Crystal record: YTh3 (Pm-3m)

This crystal was modelled from Th (Fm-3m) by replacing 25% of the Th by Y in an ordered pattern.

How was it computed?
r2SCAN: meta-GGA DFT (our DFT code), gave the structure
PBEsol: plane-wave DFT (our DFT code), relaxed for itself
PET-MAD-S 1.6: machine-learned potential, relaxed for itself
LDA: all-electron DFT (FLEUR), at the r2SCAN geometry

Computing times, on virtual CPUs of a shared Intel Xeon (Granite Rapids) server
Method | k-points | One run
r2SCAN (our DFT code) | 8×8×8 | 32 s on 1 CPU
r2SCAN (VASP) | 8×8×8 | not given
PBEsol (our DFT code) | 8×8×8 | 18 s on 1 CPU
LDA (FLEUR) | 8×8×8 | not given
PET-MAD-S 1.6 | n/a | under 1 s on 1 CPU
One run is the wall time to compute the 4-atom cell from scratch, at fixed geometry with those k-points, plus any analysis of its bands, orbitals and charges, which differs between methods.

The density of states is a broadened average over interpolated bands, and can be 20% or more from the value at the Fermi level itself.

Where are the atoms?
The crystal is cubic (Pm-3m). Its primitive cell in POSCAR format:
YTh3
1.0
-5.0566 0 0
0 0 5.0566
0 5.0566 0
Y Th
1 3
Direct
0 0 0
0 0.5 0.5
0.5 0 0.5
0.5 0.5 0

What does the calculation predict?
Formation energy (eV/atom): r2SCAN gives 0.041, PBEsol gives 0.048, PET-MAD-S 1.6 gives −0.003
Volume per atom (Å³): r2SCAN gives 32.32, PBEsol gives 30.48, PET-MAD-S 1.6 gives 31.79
Bulk modulus (GPa): r2SCAN gives 51, PBEsol gives 56, PET-MAD-S 1.6 gives 40
Density of states within 0.4 eV of E_F (states/eV per atom): r2SCAN gives 1.45, PBEsol gives 1.52, LDA gives 1.64
Shear modulus (GPa): r2SCAN gives 35, PBEsol gives 37, PET-MAD-S 1.6 gives 23
Debye temperature from elasticity (K): r2SCAN gives 191, PBEsol gives 196, PET-MAD-S 1.6 gives 158

It has no band gap in r2SCAN, and the states at the Fermi level are mainly Th d and Th f.

What is known of its stability?
At 0 K, PBEsol finds no imaginary vibration at the zone centre. In r2SCAN it is unstable against its elements.